Relaxed structures: Ni2AuZn

Films of Ni2AuZn with (100) faces were cut to different thicknesses. Each has the bulk's composition, and bare surfaces. The in-plane lattice was held at the bulk's, and all atoms relaxed.

Ni2AuZn (I-4m2), relaxed in PBEsol (VASP):
{"group": "I-4m2", "cell": {"a": 3.731, "c": 7.263}, "sites": [["Au", "2b", 0, 0, 0.5], ["Ni", "2a", 0, 0, 0], ["Ni", "2d", 0, 0.5, 0.75], ["Zn", "2c", 0, 0.5, 0.25]]}

The (100) surface of Ni2AuZn (I-4m2), 3.7 Å film, relaxed in PBEsol (VASP):
8
Lattice="3.7305 0 0 0 7.2634 0 0 0 14.8661" pbc="T T F"
Au 1.865 0.266 6.219
Zn 0 5.186 6.354
Ni 0 1.978 6.893
Ni 1.865 3.465 6.92
Ni 0 7.097 7.946
Ni 1.865 5.609 7.973
Zn 1.865 1.555 8.512
Au 0 3.898 8.647

The (100) surface of Ni2AuZn (I-4m2), 5.6 Å film, relaxed in PBEsol (VASP):
12
Lattice="3.7305 0 0 0 7.2634 0 0 0 16.7321" pbc="T T F"
Au 1.865 0.014 6.466
Zn 0 5.42 6.47
Ni 0 1.828 6.644
Ni 1.865 3.605 6.62
Zn 1.865 1.796 8.366
Au 0 3.692 8.366
Ni 1.865 5.484 8.366
Ni 0 7.243 8.366
Ni 0 1.828 10.088
Ni 1.865 3.605 10.112
Au 1.865 0.014 10.266
Zn 0 5.42 10.262

The (100) surface of Ni2AuZn (I-4m2), 7.5 Å film, relaxed in PBEsol (VASP):
16
Lattice="3.7305 0 0 0 7.2634 0 0 0 18.5982" pbc="T T F"
Au 1.865 0.048 6.418
Zn 0 5.386 6.497
Ni 0 1.871 6.632
Ni 1.865 3.57 6.647
Ni 1.865 5.457 8.273
Ni 0 7.259 8.261
Zn 1.865 1.82 8.382
Au 0 3.643 8.45
Au 1.865 0.012 10.148
Zn 0 5.452 10.217
Ni 0 1.825 10.325
Ni 1.865 3.627 10.337
Ni 1.865 5.502 11.966
Ni 0 7.202 11.951
Zn 1.865 1.754 12.101
Au 0 3.679 12.18
